Orthorhombic Sc2Ir2Al from first principles

This crystal was built from Sc2Co2Al (Immm) by replacing Co by Ir.

Structure relaxed by r2SCAN in a DFT program. Relaxed separately: the hybrid HSE06, PBEsol and the machine-learned potential PET-OMat-S.

Computing times, on virtual CPUs of a shared AMD EPYC server
Method | k-points | One run
r2SCAN | 12×12×12 | 2.2 min on 1 CPU
PBEsol | 12×12×12 | 71 s on 1 CPU
r2SCAN (second run) | 12×12×12 | 82 s on 1 CPU
HSE06 | 10×10×10 | 1.9 min on 8 CPUs
PET-OMat-S | n/a | under 1 s on 1 CPU
One run is the wall time to compute the 5-atom cell from scratch, at fixed geometry with those k-points, plus any analysis of its bands, orbitals and charges, which differs between methods.

HSE06 tends to make a metal's bands too wide and its moments too large, so a GGA is often nearer to measurement. The density of states is a broadened average over interpolated bands, and can be 20% or more from the value at the Fermi level itself.

Property | r2SCAN | HSE06 | PBEsol | PET-OMat-S
Formation energy (eV/atom) | −1.044 | −1.108 | −0.917 | −0.952
Volume per atom (Å³) | 17.69 | 17.63 | 17.38 | 17.97
Bulk modulus (GPa) | 154 | n/a | 154 | 139
Density of states at E_F (states/eV per atom) | 0.45 | 0.32 | 0.52 | n/a
Shear modulus (GPa) | 50 | n/a | 49 | 44
Debye temperature from elasticity (K) | 295 | n/a | 293 | 279
Highest phonon at Γ (cm⁻¹) | n/a | n/a | 398 | 383

It has no band gap in r2SCAN, and the states at the Fermi level are mainly Sc d and Ir d. It has none in HSE06 either.

At 0 K, PBEsol finds no imaginary vibration at the zone centre.

The crystal is orthorhombic (Immm). Its primitive cell in JSON:
{"lattice_angstrom": [[-2.015, 2.8178, 3.8942], [2.015, -2.8178, 3.8942], [2.015, 2.8178, -3.8942]], "species": ["Al", "Sc", "Sc", "Ir", "Ir"], "fractional": [[0.0, 0.5, 0.5], [0.3003, 0.3003, 0.0], [0.6997, 0.6997, 0.0], [0.2631, 0.0, 0.2631], [0.7369, 0.0, 0.7369]]}